Relaxed structures: C2NH8Br

In C2NH8Br, one Br atom in 4 was replaced by Cl, Se or Te. All runs used one cell of 48 atoms, in which the atoms and the lattice relaxed.

C2NH8Br (P21/m), relaxed in r2SCAN+rVV10 (our DFT code):
{"group": "P2_1/m", "cell": {"a": 4.454, "b": 6.106, "c": 8.208, "beta": 91.64}, "sites": [["Br", "2e", 0.4094, 0.25, 0.6652], ["C", "2e", 0.0689, 0.25, 0.2054], ["C", "2e", 0.1446, 0.75, 0.9412], ["H", "2e", 0.0191, 0.75, 0.0535], ["H", "2e", 0.0418, 0.25, 0.4607], ["H", "4f", 0.2109, 0.1043, 0.2093], ["H", "4f", 0.2358, 0.6118, 0.6347], ["H", "4f", 0.2877, 0.6047, 0.9414], ["N", "2e", 0.1022, 0.75, 0.6411]]}

Cl substituting for Br in C2NH8Br (P21/m), 1 in 4, relaxed in HSE06+D3 (VASP):
48
Lattice="4.4977 6.0864 0.0148 4.4977 -6.0864 0.0148 -4.0543 0 -8.2717" pbc="T T T"
H 0.519 -1.528 -7.882
H 0.519 4.571 -7.882
C -0.29 -4.565 -7.751
H -0.927 -3.679 -7.756
H -0.887 0.637 -7.742
H 3.571 0.636 -7.741
C -0.25 1.522 -7.707
H -0.887 2.407 -7.742
C 0.626 -4.565 -6.551
H 1.261 -5.452 -6.528
H 1.261 -3.678 -6.528
C 0.612 1.522 -6.468
H 1.245 0.635 -6.417
H 1.245 2.408 -6.417
Br -1.521 -1.528 -5.492
Br 2.977 -1.515 -5.477
N 4.348 1.522 -5.273
H 3.685 -3.721 -5.188
H -0.813 0.678 -5.203
H 3.751 0.681 -5.214
N -0.219 1.522 -5.241
H 3.751 2.362 -5.214
H 0.38 1.522 -4.392
H 4.977 1.522 -4.445
H 0.064 -1.589 -3.831
H 4.562 -1.454 -3.816
H 1.214 -2.474 -2.997
H 5.786 -2.256 -3.026
N 0.659 -1.601 -2.982
N 5.156 -1.442 -2.967
H 1.288 -0.787 -3.041
H 5.712 -0.569 -2.983
Cl 6.377 1.522 -2.835
Br 1.939 1.522 -2.74
H 3.728 -2.424 -1.816
H 3.656 -0.651 -1.77
H 3.656 3.694 -1.77
H 3.728 5.467 -1.816
C 4.324 -1.513 -1.742
C 4.324 4.556 -1.742
H 5.846 -2.38 -0.488
C 5.191 -1.508 -0.508
H 1.349 -0.663 -0.503
H 5.81 -0.61 -0.47
H 5.81 3.653 -0.47
C 5.191 4.551 -0.508
H 4.351 -4.565 -0.399
H 4.428 1.522 -0.329

Cl substituting for Br in C2NH8Br (P21/m), 1 in 4, relaxed in rVV10 (our DFT code):
48
Lattice="4.4463 6.0489 0.0575 4.4463 -6.0489 0.0575 -4.0858 0 -8.2872" pbc="T T T"
C -0.34 -4.537 -7.772
H -0.981 -3.645 -7.761
H 0.42 -1.521 -7.782
H -0.944 0.621 -7.755
H -0.944 2.404 -7.755
H 0.42 4.546 -7.782
H 3.465 0.62 -7.704
C -0.303 1.512 -7.737
H 1.246 -5.431 -6.567
C 0.61 -4.537 -6.583
H 1.246 -3.643 -6.567
H 1.23 0.618 -6.465
C 0.594 1.512 -6.509
H 1.23 2.406 -6.465
Br 2.836 -1.506 -5.452
Br 2.836 4.53 -5.452
H -0.827 0.66 -5.199
H 3.688 0.663 -5.163
N -0.225 1.512 -5.247
N 4.292 1.512 -5.23
H -0.827 2.364 -5.199
H 3.688 2.362 -5.163
H 0.394 1.512 -4.4
H 4.939 1.512 -4.402
H -0.033 -1.58 -3.8
H 4.414 -1.444 -3.742
H 1.146 -2.469 -2.971
H 5.66 -2.262 -2.962
N 0.58 -1.588 -2.95
H 1.214 -0.763 -3.02
N 5.027 -1.437 -2.893
H 5.592 -0.556 -2.913
Br 1.952 1.512 -2.699
Cl 6.345 1.512 -2.749
H 3.607 -2.429 -1.704
H 3.535 -0.641 -1.655
H 3.535 3.665 -1.655
H 3.607 5.453 -1.704
C 4.205 -1.51 -1.636
C 4.205 4.534 -1.636
H 1.319 -0.639 -0.466
H 4.318 -4.537 -0.422
H 5.765 -2.385 -0.408
C 5.108 -1.505 -0.413
H 5.734 -0.602 -0.393
H 4.391 1.512 -0.364
H 5.734 3.627 -0.393
C 5.108 4.53 -0.413

Cl substituting for Br in C2NH8Br (P21/m), 1 in 4, relaxed in r2SCAN+D3(BJ) (our DFT code):
48
Lattice="4.4591 6.0745 0.0507 4.4591 -6.0745 0.0507 -4.0858 0 -8.1989" pbc="T T T"
C -0.34 -4.556 -7.678
H -0.975 -3.67 -7.674
H 0.431 -1.532 -7.723
H -0.935 0.633 -7.677
C -0.299 1.519 -7.651
H -0.935 2.404 -7.677
H 0.431 4.569 -7.723
H 3.484 0.632 -7.623
H 1.219 -5.444 -6.461
C 0.588 -4.556 -6.484
H 1.219 -3.667 -6.461
H 1.202 0.63 -6.362
C 0.572 1.519 -6.416
H 1.202 2.407 -6.362
Br -1.565 -1.524 -5.449
Br 2.894 -1.513 -5.399
N -0.266 1.519 -5.183
N 4.266 1.519 -5.163
H 3.598 -3.712 -5.097
H -0.861 0.675 -5.148
H 3.668 0.678 -5.107
H 3.668 2.359 -5.107
H 0.331 1.519 -4.333
H 4.895 1.519 -4.335
H 0.045 -1.585 -3.789
H 4.504 -1.452 -3.738
H 1.266 -0.78 -2.993
H 1.192 -2.468 -2.946
H 5.725 -2.257 -2.943
N 0.635 -1.594 -2.936
N 5.094 -1.443 -2.886
H 5.651 -0.569 -2.895
Br 1.921 1.519 -2.695
Cl 6.332 1.519 -2.738
H 3.661 -2.431 -1.736
C 4.252 -1.517 -1.658
H 3.586 -0.654 -1.686
H 3.586 3.692 -1.686
C 4.252 4.555 -1.658
H 3.661 5.468 -1.736
H 1.322 -0.652 -0.466
H 4.325 -4.556 -0.403
H 5.781 -2.385 -0.415
C 5.128 -1.512 -0.427
H 5.746 -0.614 -0.396
H 4.404 1.519 -0.35
H 5.746 3.651 -0.396
C 5.128 4.549 -0.427

Cl substituting for Br in C2NH8Br (P21/m), 1 in 4, relaxed in r2SCAN+rVV10 (our DFT code):
48
Lattice="4.4392 6.0759 0.0524 4.4392 -6.0759 0.0524 -4.0711 0 -8.1784" pbc="T T T"
C -0.339 -4.557 -7.665
H -0.975 -3.669 -7.665
H 0.417 -1.533 -7.695
H -0.933 0.632 -7.667
H -0.933 2.406 -7.667
H 0.417 4.571 -7.695
H 3.464 0.632 -7.612
C -0.297 1.519 -7.637
C 0.584 -4.557 -6.466
H 1.217 -5.446 -6.44
H 1.217 -3.668 -6.44
C 0.567 1.519 -6.396
H 1.199 0.63 -6.34
H 1.199 2.408 -6.34
Br -1.564 -1.524 -5.437
Br 2.875 -1.514 -5.385
N -0.278 1.519 -5.169
H 3.565 -3.712 -5.084
H -0.874 0.674 -5.137
H 3.638 0.677 -5.093
N 4.236 1.519 -5.147
H 3.638 2.361 -5.093
H 0.315 1.519 -4.316
H 4.862 1.519 -4.315
H 0.052 -1.584 -3.785
H 4.491 -1.454 -3.732
H 1.27 -0.778 -2.981
H 1.196 -2.468 -2.936
H 5.709 -2.26 -2.929
N 0.639 -1.593 -2.928
N 5.078 -1.445 -2.876
H 5.635 -0.57 -2.883
Br 1.918 1.519 -2.68
Cl 6.305 1.519 -2.716
H 3.639 -2.432 -1.733
C 4.231 -1.518 -1.652
H 3.564 -0.654 -1.684
H 3.564 3.692 -1.684
C 4.231 4.556 -1.652
H 3.639 5.47 -1.733
H 1.319 -0.651 -0.455
H 4.315 -4.557 -0.41
H 5.759 -2.387 -0.402
C 5.103 -1.513 -0.417
H 5.721 -0.613 -0.384
H 4.395 1.519 -0.356
H 5.721 3.651 -0.384
C 5.103 4.551 -0.417

Se substituting for Br in C2NH8Br (P21/m), 1 in 4, spin-polarized, relaxed in HSE06+D3 (VASP):
48
Lattice="4.5042 6.1635 0.0191 4.5042 -6.1635 0.0191 -4.0685 0 -8.3982" pbc="T T T"
H 0.509 -1.559 -8.007
H 0.509 4.641 -8.007
H -0.883 -3.737 -7.867
H -0.865 0.655 -7.884
C -0.229 1.541 -7.861
H -0.865 2.427 -7.884
C -0.246 -4.623 -7.836
H 3.621 0.656 -7.848
H 1.258 -5.51 -6.556
C 0.625 -4.623 -6.604
H 1.258 -3.735 -6.556
H 1.291 0.653 -6.6
C 0.659 1.541 -6.641
H 1.291 2.429 -6.6
Br -1.519 -1.505 -5.565
Br 2.985 -1.577 -5.546
H -0.744 0.692 -5.361
N -0.154 1.541 -5.399
N 4.306 1.541 -5.353
H -0.744 2.39 -5.361
H 3.713 0.698 -5.309
H 3.713 2.383 -5.309
H 0.459 1.541 -4.56
H 4.914 1.541 -4.5
H 4.505 -1.561 -3.819
H 0.001 -1.521 -3.838
H 1.196 -2.382 -3.048
H 5.712 -2.394 -3.024
N 5.112 -1.556 -2.979
N 0.608 -1.526 -2.998
H 1.208 -0.688 -3.043
H 5.701 -0.699 -3.029
Br 1.95 1.541 -2.824
Se 6.388 1.541 -2.724
H 3.657 -2.436 -1.779
H 3.674 -0.664 -1.775
H 3.674 3.746 -1.775
H 3.657 5.518 -1.779
C 4.302 -1.556 -1.738
C 4.302 4.638 -1.738
H 5.811 -2.461 -0.491
C 5.186 -1.567 -0.514
H 5.838 -0.693 -0.491
H 1.307 -0.62 -0.51
H 5.838 3.774 -0.491
C 5.186 4.649 -0.514
H 4.449 1.541 -0.367
H 4.437 -4.623 -0.339

Se substituting for Br in C2NH8Br (P21/m), 1 in 4, spin-polarized, relaxed in rVV10 (our DFT code):
48
Lattice="4.4302 6.1512 0.0673 4.4302 -6.1512 0.0673 -4.0902 0 -8.3971" pbc="T T T"
C -0.296 -4.613 -7.858
H -0.938 -3.722 -7.882
H 0.383 -1.557 -7.879
H -0.916 0.645 -7.887
C -0.276 1.538 -7.869
H -0.916 2.431 -7.887
H 0.383 4.632 -7.879
H 3.493 0.647 -7.814
H 1.231 -5.508 -6.582
C 0.597 -4.613 -6.628
H 1.231 -3.719 -6.582
H 1.265 0.642 -6.61
C 0.632 1.538 -6.65
H 1.265 2.434 -6.61
Br -1.611 -1.505 -5.568
Br 2.819 -1.57 -5.501
N -0.183 1.538 -5.382
H -0.782 0.68 -5.34
H 3.605 0.686 -5.256
N 4.204 1.538 -5.304
H -0.782 2.395 -5.34
H 3.605 2.39 -5.256
H 0.44 1.538 -4.539
H 4.824 1.538 -4.444
H -0.086 -1.519 -3.801
H 4.344 -1.557 -3.734
H 1.129 -2.395 -3.014
N 0.535 -1.526 -2.958
H 1.145 -0.682 -3.009
H 5.575 -2.394 -2.941
N 4.965 -1.549 -2.891
H 5.559 -0.681 -2.947
Br 1.947 1.538 -2.759
Se 6.286 1.538 -2.629
H 3.513 -2.439 -1.659
H 3.531 -0.651 -1.653
H 3.531 3.727 -1.653
H 3.513 5.515 -1.659
C 4.16 -1.551 -1.621
C 4.16 4.627 -1.621
H 1.273 -0.614 -0.46
H 4.402 -4.613 -0.375
H 5.703 -2.462 -0.393
C 5.072 -1.562 -0.403
H 5.727 -0.68 -0.392
H 4.421 1.538 -0.389
H 5.727 3.755 -0.392
C 5.072 4.638 -0.403

Se substituting for Br in C2NH8Br (P21/m), 1 in 4, spin-polarized, relaxed in r2SCAN+D3(BJ) (our DFT code):
48
Lattice="4.4583 6.1571 0.0631 4.4583 -6.1571 0.0631 -4.1095 0 -8.3075" pbc="T T T"
C -0.315 -4.618 -7.764
H -0.952 -3.732 -7.788
H 0.413 -1.556 -7.814
H -0.923 0.653 -7.792
C -0.289 1.539 -7.772
H -0.923 2.426 -7.792
H 0.413 4.634 -7.814
H 3.507 0.654 -7.725
C 0.602 1.539 -6.551
H 1.195 -5.507 -6.487
C 0.564 -4.618 -6.536
H 1.195 -3.729 -6.487
H 1.231 0.649 -6.505
H 1.231 2.429 -6.505
Br -1.579 -1.504 -5.503
Br 2.879 -1.575 -5.439
H -0.816 0.689 -5.277
N -0.224 1.539 -5.308
H -0.816 2.389 -5.277
H 3.6 0.697 -5.196
N 4.194 1.539 -5.237
H 3.6 2.382 -5.196
H 0.384 1.539 -4.465
H 4.801 1.539 -4.38
H -0.019 -1.52 -3.786
H 4.439 -1.558 -3.723
H 1.171 -2.391 -2.991
H 1.189 -0.693 -2.984
H 5.648 -2.385 -2.921
N 0.585 -1.529 -2.944
N 5.043 -1.55 -2.881
H 5.629 -0.688 -2.928
Br 1.922 1.539 -2.747
Se 6.304 1.539 -2.63
H 3.585 -2.432 -1.678
H 3.604 -0.657 -1.673
H 3.604 3.736 -1.673
H 3.585 5.511 -1.678
C 4.227 -1.551 -1.635
C 4.227 4.63 -1.635
H 1.287 -0.62 -0.466
H 4.401 -4.618 -0.362
H 5.746 -2.458 -0.403
C 5.122 -1.564 -0.416
H 5.774 -0.689 -0.402
H 4.429 1.539 -0.37
H 5.774 3.768 -0.402
C 5.122 4.642 -0.416

Se substituting for Br in C2NH8Br (P21/m), 1 in 4, spin-polarized, relaxed in r2SCAN+rVV10 (our DFT code):
48
Lattice="4.4343 6.1526 0.0689 4.4343 -6.1526 0.0689 -4.0988 0 -8.2996" pbc="T T T"
C -0.322 -4.614 -7.756
H -0.959 -3.727 -7.778
H 0.394 -1.554 -7.793
H -0.934 0.65 -7.782
C -0.298 1.538 -7.762
H -0.934 2.426 -7.782
H 0.394 4.63 -7.793
H 3.475 0.651 -7.709
H 1.189 -5.505 -6.479
C 0.558 -4.614 -6.528
H 1.189 -3.724 -6.479
H 1.222 0.647 -6.494
C 0.592 1.538 -6.54
H 1.222 2.429 -6.494
Br -1.586 -1.505 -5.5
Br 2.848 -1.571 -5.431
H -0.828 0.687 -5.267
N -0.235 1.538 -5.298
H -0.828 2.389 -5.267
H 3.569 0.695 -5.182
N 4.163 1.538 -5.223
H 3.569 2.381 -5.182
H 0.371 1.538 -4.453
H 4.769 1.538 -4.365
H -0.022 -1.52 -3.783
H 4.412 -1.556 -3.714
H 1.166 -2.392 -2.986
H 1.186 -0.693 -2.98
H 5.621 -2.383 -2.911
N 0.58 -1.529 -2.939
N 5.015 -1.548 -2.87
H 5.601 -0.685 -2.917
Br 1.917 1.538 -2.734
Se 6.278 1.538 -2.617
H 3.556 -2.433 -1.668
H 3.572 -0.655 -1.663
H 3.572 3.731 -1.663
H 3.556 5.509 -1.668
C 4.197 -1.55 -1.624
C 4.197 4.626 -1.624
H 1.284 -0.621 -0.462
H 4.383 -4.614 -0.364
H 5.719 -2.456 -0.393
C 5.093 -1.561 -0.405
H 5.744 -0.684 -0.391
H 4.409 1.538 -0.37
H 5.744 3.76 -0.391
C 5.093 4.637 -0.405

Te substituting for Br in C2NH8Br (P21/m), 1 in 4, spin-polarized, relaxed in HSE06+D3 (VASP):
48
Lattice="4.5745 6.2373 0.0393 4.5745 -6.2373 0.0393 -4.1695 0 -8.4925" pbc="T T T"
H 0.516 -1.562 -8.073
H 0.516 4.681 -8.073
H -0.916 0.673 -7.955
C -0.279 1.559 -7.957
H -0.916 2.446 -7.955
C -0.222 -4.678 -7.88
H -0.858 -3.792 -7.934
H 3.717 0.674 -7.895
H 1.289 0.671 -6.754
C 0.656 1.559 -6.772
H 1.289 2.448 -6.754
C 0.597 -4.678 -6.614
H 1.228 -5.566 -6.537
H 1.228 -3.79 -6.537
Br 3.045 -1.611 -5.583
Br -1.529 -1.507 -5.622
H -0.71 0.71 -5.453
N -0.119 1.559 -5.506
H -0.71 2.408 -5.453
H 3.7 0.714 -5.363
N 4.29 1.559 -5.384
H 3.7 2.405 -5.363
H 0.511 1.559 -4.68
H 4.86 1.559 -4.51
H 4.495 -1.656 -3.791
H -0.079 -1.463 -3.83
H 1.186 -2.272 -3.106
H 5.761 -0.847 -3.067
H 5.679 -2.532 -2.993
N 5.125 -1.66 -2.966
N 0.55 -1.459 -3.006
H 1.104 -0.586 -3.033
Br 1.963 1.559 -2.884
Te 6.571 1.559 -2.683
H 3.788 -0.63 -1.751
H 3.788 3.749 -1.751
H 3.654 -2.395 -1.697
C 4.357 -1.56 -1.701
C 4.357 4.679 -1.701
H 3.654 5.514 -1.697
H 5.861 -2.517 -0.486
C 5.272 -1.598 -0.5
H 5.961 -0.751 -0.498
H 1.287 -0.602 -0.525
H 5.961 3.87 -0.498
C 5.272 4.717 -0.5
H 4.463 1.559 -0.393
H 4.593 -4.678 -0.265

Te substituting for Br in C2NH8Br (P21/m), 1 in 4, spin-polarized, relaxed in rVV10 (our DFT code):
48
Lattice="4.4944 6.2164 0.0842 4.4944 -6.2164 0.0842 -4.178 0 -8.4994" pbc="T T T"
H -0.905 -3.771 -7.959
H 0.403 -1.546 -7.962
H -0.968 0.661 -7.955
C -0.328 1.554 -7.967
H -0.968 2.447 -7.955
H 0.403 4.655 -7.962
C -0.265 -4.662 -7.911
H 3.589 0.663 -7.875
H 1.265 0.658 -6.771
C 0.63 1.554 -6.787
H 1.265 2.45 -6.771
H 1.207 -5.558 -6.569
C 0.575 -4.662 -6.645
H 1.207 -3.767 -6.569
Br 2.87 -1.598 -5.551
Br -1.624 -1.51 -5.635
N -0.143 1.554 -5.494
H -0.742 0.697 -5.436
H -0.742 2.411 -5.436
H 3.588 0.699 -5.323
N 4.185 1.554 -5.347
H 3.588 2.409 -5.323
H 0.498 1.554 -4.663
H 4.768 1.554 -4.465
H -0.168 -1.463 -3.795
H 4.327 -1.645 -3.711
H 1.125 -2.284 -3.088
N 0.479 -1.463 -2.971
H 5.62 -0.824 -3.004
H 1.036 -0.58 -2.998
H 5.531 -2.528 -2.913
N 4.974 -1.645 -2.887
Br 1.958 1.554 -2.816
Te 6.471 1.554 -2.615
H 3.5 -2.36 -1.58
C 4.217 -1.528 -1.592
H 3.662 -0.582 -1.641
H 3.662 3.69 -1.641
C 4.217 4.637 -1.592
H 3.5 5.468 -1.58
H 1.25 -0.598 -0.483
H 5.744 -2.51 -0.398
C 5.158 -1.581 -0.397
H 5.857 -0.732 -0.401
H 4.415 1.554 -0.411
H 5.857 3.84 -0.401
C 5.158 4.689 -0.397
H 4.554 -4.662 -0.304

Te substituting for Br in C2NH8Br (P21/m), 1 in 4, spin-polarized, relaxed in r2SCAN+D3(BJ) (our DFT code):
48
Lattice="4.5414 6.2188 0.0806 4.5414 -6.2188 0.0806 -4.2166 0 -8.4081" pbc="T T T"
H -0.914 -3.778 -7.869
H 0.435 -1.542 -7.891
H -0.969 0.667 -7.86
C -0.334 1.555 -7.87
H -0.969 2.442 -7.86
H 0.435 4.651 -7.891
C -0.279 -4.664 -7.818
H 3.627 0.669 -7.789
H 1.238 0.665 -6.667
C 0.609 1.555 -6.689
H 1.238 2.445 -6.667
C 0.54 -4.664 -6.55
H 1.167 -5.553 -6.467
H 1.167 -3.775 -6.467
Br -1.598 -1.504 -5.566
Br 2.943 -1.605 -5.486
H -0.767 0.705 -5.371
N -0.174 1.555 -5.418
H -0.767 2.404 -5.371
H 3.594 0.709 -5.268
N 4.185 1.555 -5.282
H 3.594 2.401 -5.268
H 0.452 1.555 -4.589
H 4.747 1.555 -4.4
H -0.11 -1.456 -3.776
H 4.431 -1.653 -3.696
H 1.16 -2.271 -3.062
N 0.522 -1.457 -2.955
H 5.702 -0.838 -2.981
H 1.076 -0.583 -2.974
H 5.617 -2.526 -2.894
N 5.064 -1.653 -2.874
Br 1.949 1.555 -2.804
Te 6.512 1.555 -2.621
H 3.74 -0.604 -1.656
H 3.74 3.713 -1.656
H 3.592 -2.37 -1.591
C 4.298 -1.539 -1.601
C 4.298 4.649 -1.601
H 3.592 5.48 -1.591
H 1.272 -0.61 -0.484
H 5.813 -2.499 -0.403
C 5.227 -1.579 -0.408
H 5.917 -0.733 -0.417
H 4.448 1.555 -0.394
H 5.917 3.843 -0.417
C 5.227 4.688 -0.408
H 4.581 -4.664 -0.289

Te substituting for Br in C2NH8Br (P21/m), 1 in 4, spin-polarized, relaxed in r2SCAN+rVV10 (our DFT code):
48
Lattice="4.5165 6.2154 0.0845 4.5165 -6.2154 0.0845 -4.2014 0 -8.3905" pbc="T T T"
H -0.92 -3.774 -7.855
H 0.419 -1.541 -7.859
C -0.339 1.554 -7.859
H 0.419 4.649 -7.859
C -0.285 -4.662 -7.804
H -0.975 0.665 -7.849
H 3.596 0.667 -7.771
H -0.975 2.442 -7.849
H 1.234 0.662 -6.655
C 0.604 1.554 -6.677
H 1.234 2.445 -6.655
H 1.162 -5.552 -6.451
C 0.534 -4.662 -6.535
H 1.162 -3.771 -6.451
Br -1.607 -1.506 -5.558
Br 2.91 -1.602 -5.473
H -0.775 0.704 -5.36
N -0.181 1.554 -5.406
H -0.775 2.404 -5.36
H 3.561 0.707 -5.251
N 4.152 1.554 -5.264
H 3.561 2.401 -5.251
H 0.444 1.554 -4.576
H 4.713 1.554 -4.38
H -0.111 -1.457 -3.77
H 4.406 -1.651 -3.685
H 1.16 -2.272 -3.054
H 5.677 -0.836 -2.97
H 1.074 -0.583 -2.965
H 5.59 -2.525 -2.88
N 5.037 -1.65 -2.862
N 0.521 -1.457 -2.946
Br 1.943 1.554 -2.786
Te 6.484 1.554 -2.608
H 3.562 -2.366 -1.579
C 4.27 -1.535 -1.589
H 3.713 -0.597 -1.645
H 3.713 3.705 -1.645
C 4.27 4.643 -1.589
H 3.562 5.474 -1.579
H 1.268 -0.61 -0.476
H 5.785 -2.498 -0.391
C 5.198 -1.576 -0.395
H 5.889 -0.73 -0.401
H 4.428 1.554 -0.403
H 5.889 3.837 -0.401
C 5.198 4.684 -0.395
H 4.561 -4.662 -0.294
